Relaxed structures: Al2NP

One point defect at a time was put into Al2NP: Al vacancy (4-fold site); P-on-Al antisite (3-fold site); P vacancy. The perfect cell has 28 atoms. Its lattice was held, and the atoms relaxed.

Al2NP (R3m), relaxed in LDA (GPAW):
{"group": "R3m", "cell": {"a": 3.422, "c": 17.328}, "sites": [["Al", "3a", 0, 0, 0.5123], ["Al", "3a", 0, 0, 0.9844], ["N", "3a", 0, 0, 0.8753], ["P", "3a", 0, 0, 0.378]]}

A neutral Al vacancy (4-fold site) in Al2NP (R3m), 28-atom cell, relaxed in LDA (GPAW):
27
Lattice="-3.4221 -3.9515 -5.776 -1.711 4.9393 -5.776 5.1331 -0.9879 -5.776" pbc="T T T"
N -0.007 0.005 -14.985
P -1.666 -1.114 -12.306
P 1.786 -0.967 -12.327
P -0.167 2.055 -12.317
Al 0.117 -2.114 -11.285
Al -1.867 0.931 -11.287
Al 1.612 1.031 -11.275
N -0.007 -2.004 -9.405
N -1.736 0.996 -9.403
N 1.722 0.963 -9.384
Al 1.722 -3.065 -8.903
Al -1.736 -2.933 -8.897
Al -0.01 -0.012 -8.909
Al 3.448 -0.042 -8.885
Al -3.528 0.051 -8.898
Al -1.707 2.969 -8.908
Al 1.794 3.019 -8.894
P -1.931 3.325 -6.553
P -2.058 -3.093 -6.55
P 4.053 -0.365 -6.509
P 0.049 0.091 -6.546
Al -1.651 -1.067 -5.539
Al 1.874 -0.898 -5.52
Al -0.162 2.155 -5.529
N -1.699 -1.023 -3.656
N -0.062 2.019 -3.652
N 1.747 -0.953 -3.636

A neutral P-on-Al antisite (3-fold site) in Al2NP (R3m), 28-atom cell, spin-polarized, relaxed in LDA (GPAW):
28
Lattice="-3.4221 -3.9515 -5.776 -1.711 4.9393 -5.776 5.1331 -0.9879 -5.776" pbc="T T T"
Al -0.08 0.022 -16.923
N -0.501 0.308 -15.182
P 1.702 -1.055 -12.565
P -1.721 -0.94 -12.266
P -0.025 1.987 -12.341
Al -0.009 -1.982 -11.267
Al 1.703 0.959 -11.347
Al -1.691 1.031 -11.131
N 1.771 0.947 -9.451
N -0.03 -1.844 -9.389
N -1.272 1.313 -9.389
Al 1.601 -2.892 -8.874
P -3.45 -0.49 -8.91
Al 3.343 -0.09 -8.881
Al 0.058 0.115 -8.885
Al 1.62 3.045 -8.862
Al -1.614 -3.002 -8.823
Al -1.663 3.042 -8.841
P 3.389 0.002 -6.577
P -1.735 -3.031 -6.479
P -0.023 -0.023 -6.534
P -1.682 2.998 -6.482
Al -1.748 -1.027 -5.496
Al 1.703 -0.992 -5.448
Al 0.019 1.933 -5.448
N -1.783 -0.992 -3.621
N 1.672 -0.912 -3.577
N 0.012 1.722 -3.523

A neutral P vacancy in Al2NP (R3m), 28-atom cell, spin-polarized, relaxed in LDA (GPAW):
{"group": "R3", "cell": {"a": 9.054, "c": 17.328}, "sites": [["Al", "3a", 0, 0, 0.4436], ["Al", "3a", 0, 0, 0.9152], ["Al", "9b", 0.0362, 0.8425, 0.1117], ["Al", "9b", 0.0447, 0.8061, 0.5817], ["Al", "9b", 0.1413, 0.4267, 0.9172], ["Al", "9b", 0.1504, 0.4221, 0.4424], ["N", "3a", 0, 0, 0.5531], ["N", "9b", 0.0476, 0.8123, 0.221], ["N", "9b", 0.1453, 0.4275, 0.552], ["P", "9b", 0.0648, 0.81, 0.7174], ["P", "9b", 0.1465, 0.414, 0.0525]]}
